Magnetic moments of EuPdGa3 (Cmcm)

The starting structure is Materials Project mp-1078429.

VASP relaxed the atoms and the lattice in PBE+U, with PBE PAW potentials (Ga_d, Pd, Eu), a 520 eV cutoff, Gaussian smearing of 0.1 eV, U = 6 eV on Eu f and 5×5×5 k-points along the computed cell's own vectors. The spins are collinear and spin–orbit coupling is left out, so no moment has an orbital part. An atom's moment is the part within a sphere round it, so the atoms' moments needn't add up to the cell's. In a test, a search of spin orders like the one below ended with antiparallel spins for three in four known antiferromagnets, and with parallel ones for seven in eight ferromagnets.

Computing times, on virtual CPUs of a shared Intel Xeon server
Method | k-points | Work | Runs | Total CPU time
PBE+U (VASP) | 5×5×5 | 1 cell of 10 atoms, relaxed | 11 | 13 h
A total includes any relaxation, mostly from another method's geometry, and further runs for band edges, spin states, other properties or references, whose cells and meshes can differ.

The PBE+U formation energy is against the pure elements, each relaxed by the same method, and has no fitted corrections. In a test on known compounds, such values lay typically 0.05 eV per atom from measured enthalpies, and over 0.18 in one case of ten. It doesn't show whether the crystal is stable against other compounds.

The crystal is orthorhombic (Cmcm). Its 10-atom cell in extended XYZ format, in Å:
10
Lattice="3.2399 -5.2511 0 3.2399 5.2511 0 0 0 6.0187" pbc="T T T"
Ga 3.24 -1.709 4.514
Ga 3.24 1.709 1.505
Ga 4.664 0 0
Ga 4.664 0 3.009
Ga 1.816 0 0
Ga 1.816 0 3.009
Pd 3.24 -4.217 4.514
Pd 3.24 4.217 1.505
Eu 3.24 2.787 4.514
Eu 3.24 -2.787 1.505

Spin moments in μB, in the same order of atoms:
PBE+U: 0.01 −0.01 0.00 0.00 0.00 0.00 0.00 0.00 6.72 −6.72

Net spin moment of the 10-atom cell: PBE+U gives 0.00 μB
Formation energy: PBE+U gives −0.629 eV/atom
Volume: PBE+U gives 20.48 Å³ per atom

In PBE+U the state given has antiparallel spins that cancel, and no gap or one of under 0.1 eV. Its spins started with sizes of 7 μB on Eu. The crystal was first relaxed from a start with parallel spins, and two other patterns of signs were then tried at that geometry. The lower lay 4 meV per atom of Eu below the first state, so it was relaxed in its turn and is the one given. The first had parallel spins, with a net moment of 14.11 μB for this cell. So small a difference leaves the true order open. The relaxation kept the symmetry of the atoms and their starting spins. Any distortions of under 0.02 Å were then averaged out.

The measured lattice constant c is 5.937 Å (Seidel et al., 2014; one of 2 reports), while PBE+U gives 6.019 Å. The measured lattice constant a is 6.407 Å (Seidel et al., 2014; one of 2 reports), while PBE+U gives 6.480 Å. The measured lattice constant b is 10.382 Å (Seidel et al., 2014; one of 2 reports), while PBE+U gives 10.502 Å.